PtCuAsO (P4/nmm)

This crystal was modelled from PdCuAsO (P4/nmm) by replacing Pd by Pt.

The geometry is from r2SCAN (VASP, 520 eV cutoff) under symmetry constraints. Values from PBEsol (VASP) and the machine-learned potential PET-OMAD-S follow a separate relaxation.

Computing times, on virtual CPUs of a shared Intel Xeon server
Method | k-points | One run
r2SCAN (VASP) | 10×10×5 | not given
r2SCAN (GPAW) | 10×10×5 | 3.8 min on 8 CPUs
PBEsol (VASP) | 10×10×5 | not given
PET-OMAD-S | n/a | under 1 s on 1 CPU
PBEsol+DMFT (w2dynamics) | 10×10×4 | not given
One run is the wall time to compute the 8-atom cell from scratch, at fixed geometry with those k-points, plus any analysis of its bands, orbitals and charges, which differs between methods. DMFT's k-points and times are for primitive cells, which can have fewer atoms, and one run covers its bands and all the iterations of its loop.

The density of states is a broadened average over interpolated bands, and can be 20% or more from the value at the Fermi level itself.

Property | Method and value
Formation energy (eV/atom) | r2SCAN gives −0.398, PBEsol gives −0.332
Volume per atom (Å³) | r2SCAN gives 16.63, PBEsol gives 16.42, PET-OMAD-S gives 16.69
Bulk modulus (GPa) | PET-OMAD-S gives 88
Density of states at E_F (states/eV per atom) | r2SCAN gives 0.45, PBEsol gives 0.48

It has no band gap in r2SCAN, and the states at the Fermi level are mainly Pt d and Cu d. In GPAW, r2SCAN gives a formation energy of −0.352 eV/atom. With 13×13×6 k-points in place of 10×10×5, r2SCAN gives a density of states at E_F of 0.51 states/eV per atom. The hybrid HSE06 in the program VASP has no result, as it failed a test of convergence. Dynamical mean-field theory (PBEsol+DMFT in w2dynamics; U = 9.4 eV and J = 0.98 eV on Cu d; a static U of 2 eV on As p and 8 eV on O p) describes the paramagnet at 600 K. Such results depend on U and J, and some true Mott insulators stay metals. The paramagnet is a Fermi liquid. It has a mass enhancement of 1.3 and no large unscreened d moment.

At 0 K, PET-OMAD-S finds no imaginary vibration in a supercell of 32 atoms.

The crystal is tetragonal, P4/nmm (No. 129, origin choice 1), with a = 3.898 Å, c = 8.756 Å. Its sites are O 2b (0, 0, 1/2); Cu 2c (1/2, 0, 0.467); As 2c (1/2, 0, 0.180); Pt 2a (0, 0, 0).